Relaxed structures: AlGaO3

Biaxial strain was applied to AlGaO3 in the (0001) plane. Positive strain is tensile. The atoms and the rest of the lattice relaxed, so that the only stress is the imposed one.

AlGaO3 (R3c), relaxed in LDA (VASP):
{"group": "R3c", "cell": {"a": 4.851, "c": 13.09}, "sites": [["Al", "6a", 0, 0, 0.1495], ["Ga", "6a", 0, 0, 0.3585], ["O", "18b", 0.0183, 0.3128, 0.2473]]}

AlGaO3 (R3c), +1.2% biaxial strain in the (0001) plane, relaxed in LDA (VASP):
{"group": "R3c", "cell": {"a": 4.909, "c": 12.99}, "sites": [["Al", "6a", 0, 0, 0.3511], ["Ga", "6a", 0, 0, 0.1407], ["O", "18b", 0.0389, 0.3546, 0.4194]]}

AlGaO3 (R3c), +1.2% biaxial strain in the (0001) plane, relaxed in PBE (GPAW):
{"group": "R3c", "cell": {"a": 5.019, "c": 13.29}, "sites": [["Al", "6a", 0, 0, 0.3511], ["Ga", "6a", 0, 0, 0.1417], ["O", "18b", 0.0416, 0.3539, 0.4191]]}

AlGaO3 (R3c), +1.2% biaxial strain in the (0001) plane, relaxed in r2SCAN (our DFT code):
{"group": "R3c", "cell": {"a": 4.932, "c": 13.094}, "sites": [["Al", "6a", 0, 0, 0.1489], ["Ga", "6a", 0, 0, 0.3588], ["O", "18b", 0.0174, 0.3127, 0.2474]]}

AlGaO3 (R3c), +2.4% biaxial strain in the (0001) plane, relaxed in LDA (VASP):
{"group": "R3c", "cell": {"a": 4.967, "c": 12.891}, "sites": [["Al", "6a", 0, 0, 0.3517], ["Ga", "6a", 0, 0, 0.1399], ["O", "18b", 0.039, 0.3553, 0.4195]]}

AlGaO3 (R3c), +2.4% biaxial strain in the (0001) plane, relaxed in PBE (GPAW):
{"group": "R3c", "cell": {"a": 5.079, "c": 13.194}, "sites": [["Al", "6a", 0, 0, 0.1484], ["Ga", "6a", 0, 0, 0.3589], ["O", "18b", 0.0202, 0.312, 0.2476]]}

AlGaO3 (R3c), +2.4% biaxial strain in the (0001) plane, relaxed in r2SCAN (our DFT code):
{"group": "R3c", "cell": {"a": 4.99, "c": 13.005}, "sites": [["Al", "6a", 0, 0, 0.1484], ["Ga", "6a", 0, 0, 0.3596], ["O", "18b", 0.0169, 0.3121, 0.2474]]}

AlGaO3 (R3c), +3.6% biaxial strain in the (0001) plane, relaxed in LDA (VASP):
{"group": "R3c", "cell": {"a": 5.025, "c": 12.798}, "sites": [["Al", "6a", 0, 0, 0.1478], ["Ga", "6a", 0, 0, 0.3607], ["O", "18b", 0.0164, 0.3108, 0.2472]]}

AlGaO3 (R3c), +3.6% biaxial strain in the (0001) plane, relaxed in PBE (GPAW):
{"group": "R3c", "cell": {"a": 5.138, "c": 13.102}, "sites": [["Al", "6a", 0, 0, 0.3521], ["Ga", "6a", 0, 0, 0.1405], ["O", "18b", 0.0415, 0.3553, 0.4191]]}

AlGaO3 (R3c), +3.6% biaxial strain in the (0001) plane, relaxed in r2SCAN (our DFT code):
{"group": "R3c", "cell": {"a": 5.049, "c": 12.92}, "sites": [["Al", "6a", 0, 0, 0.1479], ["Ga", "6a", 0, 0, 0.3602], ["O", "18b", 0.0163, 0.3114, 0.2473]]}

AlGaO3 (R3c), +3.6% biaxial strain in the (0001) plane, other dimensions held, relaxed in LDA (VASP):
{"group": "R3c", "cell": {"a": 5.025, "c": 13.09}, "sites": [["Al", "6a", 0, 0, 0.1484], ["Ga", "6a", 0, 0, 0.3595], ["O", "18b", 0.016, 0.3107, 0.2474]]}

AlGaO3 (R3c), +3.6% biaxial strain in the (0001) plane, other dimensions held, relaxed in PBE (GPAW):
{"group": "R3c", "cell": {"a": 5.138, "c": 13.39}, "sites": [["Al", "6a", 0, 0, 0.3516], ["Ga", "6a", 0, 0, 0.1418], ["O", "18b", 0.0411, 0.3554, 0.4189]]}

AlGaO3 (R3c), +3.6% biaxial strain in the (0001) plane, other dimensions held, relaxed in r2SCAN (our DFT code):
{"group": "R3c", "cell": {"a": 5.049, "c": 13.186}, "sites": [["Al", "6a", 0, 0, 0.1484], ["Ga", "6a", 0, 0, 0.3592], ["O", "18b", 0.0159, 0.3114, 0.2475]]}
